La6RhCo2 (P-31m)

The starting structure is a calculated one from the Alexandria database (agm005641305).

Structure relaxed by r2SCAN in our DFT code. Also run on that structure: the hybrid HSE06 (our DFT code). Relaxed separately: PBEsol (our DFT code) and the machine-learned potential PET-OMat-S.

Computing times, on virtual CPUs of a shared AMD EPYC server
Method | k-points | One run
r2SCAN (our DFT code) | 5×5×5 | 67 s on 1 CPU
r2SCAN (VASP) | 5×5×5 | not given
PBEsol (our DFT code) | 5×5×5 | 27 s on 1 CPU
rMS-RPBEl (VASP) | 5×5×5 | not given
r2SCAN+rVV10 (our DFT code) | 5×5×5 | 53 s on 1 CPU
HSE06 (our DFT code) | 5×5×5 | 54 s on 6 CPUs
HSEsol (our DFT code) | 5×5×5 | 65 s on 6 CPUs
PET-OMat-S | n/a | under 1 s on 1 CPU
One run is the wall time to compute the 9-atom cell from scratch, at fixed geometry with those k-points, plus any analysis of its bands, orbitals and charges, which differs between methods.

The properties listed below are for a state with no moment on Co. HSE06 tends to make a metal's bands too wide and its moments too large, so a GGA is often nearer to measurement. The density of states is a broadened average over interpolated bands, and can be 20% or more from the value at the Fermi level itself.

The crystal is trigonal (P-31m). Its primitive cell in extended XYZ format, in Å:
9
Lattice="7.1186 0 0 -3.5593 6.1649 0 0 0 6.7132" pbc="T T T"
Co 0 4.11 0
Co 3.559 2.055 0
Rh 0 0 0
La 2.446 0 1.47
La 4.673 0 5.244
La -1.223 2.118 1.47
La -2.336 4.047 5.244
La 2.336 4.047 1.47
La 1.223 2.118 5.244

At 0 K, PBEsol finds no imaginary vibration at the zone centre.

Property | Method and value
Formation energy (eV/atom) | r2SCAN gives −0.168, PBEsol gives −0.182, PET-OMat-S gives −0.237
Volume per atom (Å³) | r2SCAN gives 32.73, PBEsol gives 29.89, PET-OMat-S gives 32.05
Bulk modulus (GPa) | PBEsol gives 24, PET-OMat-S gives 22
Density of states at E_F (states/eV per atom) | r2SCAN gives 0.87, HSE06 gives 0.73, PBEsol gives 1.07
Shear modulus (GPa) | PBEsol gives 11, PET-OMat-S gives 10
Debye temperature from elasticity (K) | PBEsol gives 140, PET-OMat-S gives 131
Highest phonon at Γ (cm⁻¹) | PBEsol gives 152, PET-OMat-S gives 146

It has no band gap in r2SCAN. It has none in HSE06 or HSEsol either.